Computed properties of PdPtAgZn (I4/mmm)

PdPtAgZn was modelled from Pt2AgGa (P4/mmm) by replacing 50% of the Pt by Pd in an ordered pattern, then replacing Ga by Zn.

How was it computed?
Structure relaxed by r2SCAN in a DFT program. Relaxed separately: the hybrid HSE06, PBEsol and the machine-learned potential SevenNet-0.

Computing times, on virtual CPUs of a shared AMD EPYC server
Method | k-points | One run
r2SCAN | 9×9×9 | 92 s on 1 CPU
PBEsol | 9×9×9 | 49 s on 1 CPU
r2SCAN+SOC | 9×9×9 | 1.9 min on 2 CPUs
HSE06 | 7×7×7 | 53 s on 8 CPUs
SevenNet-0 | n/a | under 1 s on 1 CPU
One run is the wall time to compute the 8-atom cell from scratch, at fixed geometry with those k-points, plus any analysis of its bands, orbitals and charges, which differs between methods.

HSE06 tends to make a metal's bands too wide and its moments too large, so a GGA is often nearer to measurement. The density of states is a broadened average over interpolated bands, and can be 20% or more from the value at the Fermi level itself.

Where are the atoms?
The crystal is tetragonal (I4/mmm). Its primitive cell in POSCAR format:
PdPtAgZn
1.0
-4.1209 0 0
0 -4.1209 0
2.0604 2.0604 7.1004
Zn Ag Pd Pt
2 2 2 2
Direct
0.25 0.75 0.5
0.75 0.25 0.5
0 0.5 0
0.5 0 0
0.1375 0.1375 0.275
0.8625 0.8625 0.725
0.6389 0.6389 0.2777
0.3611 0.3611 0.7223

What does the calculation predict?
Property | r2SCAN | HSE06 | PBEsol | SevenNet-0
Formation energy (eV/atom) | −0.364 | −0.438 | −0.319 | −0.342
Volume per atom (Å³) | 15.07 | 15.24 | 14.73 | 15.63
Bulk modulus (GPa) | n/a | n/a | 176 | 155
Density of states at E_F (states/eV per atom) | 0.30 | 0.22 | 0.35 | n/a
Shear modulus (GPa) | n/a | n/a | 48 | 38
Debye temperature from elasticity (K) | n/a | n/a | 260 | 233
Highest phonon at Γ (cm⁻¹) | 217 | 214 | 223 | 185

It has no band gap in r2SCAN. It has none in HSE06 either.

What is known of its stability?
At 0 K, r2SCAN finds no imaginary vibration at the zone centre.